Cubic NbW2Mo from first principles

The starting structure is a calculated one from the Alexandria database (agm002713600).

We optimised the atoms and lattice with plane-wave r2SCAN in our DFT code, keeping the symmetry. For comparison we relaxed it with PBEsol (our DFT code).

Computing times, on virtual CPUs of a shared AMD EPYC server
Method | k-points | One run
r2SCAN (our DFT code) | 10×10×10 | 22 s on 1 CPU
PBEsol (our DFT code) | 10×10×10 | 15 s on 1 CPU
r2SCAN-L (VASP) | 10×10×10 | not given
rSCAN (GPAW) | 10×10×10 | not given
HSE06 (our DFT code) | 8×8×8 | 24 s on 4 CPUs
HSE12s+SOC (our DFT code) | 8×8×8 | 82 s on 12 CPUs
RPA@r2SCAN (VASP) | n/a | not given
PBEsol+DMFT (w2dynamics) | 16×16×16 | not given
One run is the wall time to compute the 4-atom cell from scratch, at fixed geometry with those k-points, plus any analysis of its bands, orbitals and charges, which differs between methods. The RPA's time for a cell covers about twenty starts of its program, on the primitive cell and several k-meshes, which count as one run. DMFT's k-points and times are for primitive cells, which can have fewer atoms, and one run covers its bands and all the iterations of its loop.

The plasma energy is the unscreened one, from the bands' slopes on the Fermi surface, which was sampled on a fine grid of its own, and not on the k-mesh. It is not the plasmon's energy, which is shifted by transitions between bands. Among metals that have been measured, Drude fits to optical data mostly come within 10% of such values for simple and noble metals. They are up to about 40% lower for transition metals and their compounds, and lower still for strongly correlated ones. Spin-orbit coupling can matter with W: in tests on metals with 5d elements, it lowered the plasma energy by 5% typically and 17% at most. The resistivity is only the part that phonons cause in a perfect, ordered crystal, by the Boltzmann equation with harmonic phonons and no thermal expansion. ABINIT's is scaled to our DFT code's PBEsol plasma energy. In tests, half of 74 compounds measured 1.1 to 2 times r2SCAN's value, or 1.2 to 2.1 times PBEsol's, in part from their defects. A quarter measured more, carbides often several times as much, and a few about a third less than was computed. Spin-orbit coupling is left out, and can matter with W: in tests with Ta, W, Re, Ir and Pt, leaving it out put the resistivity 4 to 36% low.

Method | Formation energy (eV/atom) | Volume per atom (Å³) | Resistivity from phonons at 300 K (mean over directions), in μΩ cm | Drude plasma energy (mean over directions), in eV
r2SCAN | −0.047 | 16.25 | 5.07 | 7.47
PBEsol | −0.056 | 15.95 | 5.09 | 7.61

It has no band gap in r2SCAN, and the states at the Fermi level are mainly W d and Mo d. It has none in HSE06 or HSE12s+SOC either. Dynamical mean-field theory (PBEsol+DMFT in w2dynamics; U = 3.2 eV and J = 0.53 eV on Mo d; U = 3 eV and J = 0.48 eV on Nb d) describes the paramagnet at 600 K. Such results depend on U and J. The paramagnet is a Fermi liquid. It has a mass enhancement of 1.0 and no large unscreened d moment.

At 0 K, r2SCAN finds no imaginary vibration in a supercell of 256 atoms. The RPA's numerical error is about 5 meV per atom in a crystal with a clear gap and 15 in one without, or at times three times that, so it doesn't resolve smaller differences. In RPA@r2SCAN (VASP), at the r2SCAN geometry, this crystal's formation energy from the elements is −0.043 eV/atom.

The crystal is cubic (Fm-3m). Its primitive cell in POSCAR format:
NbW2Mo
1.0
0 3.1913 3.1913
3.1913 0 3.1913
3.1913 3.1913 0
Nb Mo W
1 1 2
Direct
0 0 0
0.5 0.5 0.5
0.25 0.25 0.25
0.75 0.75 0.75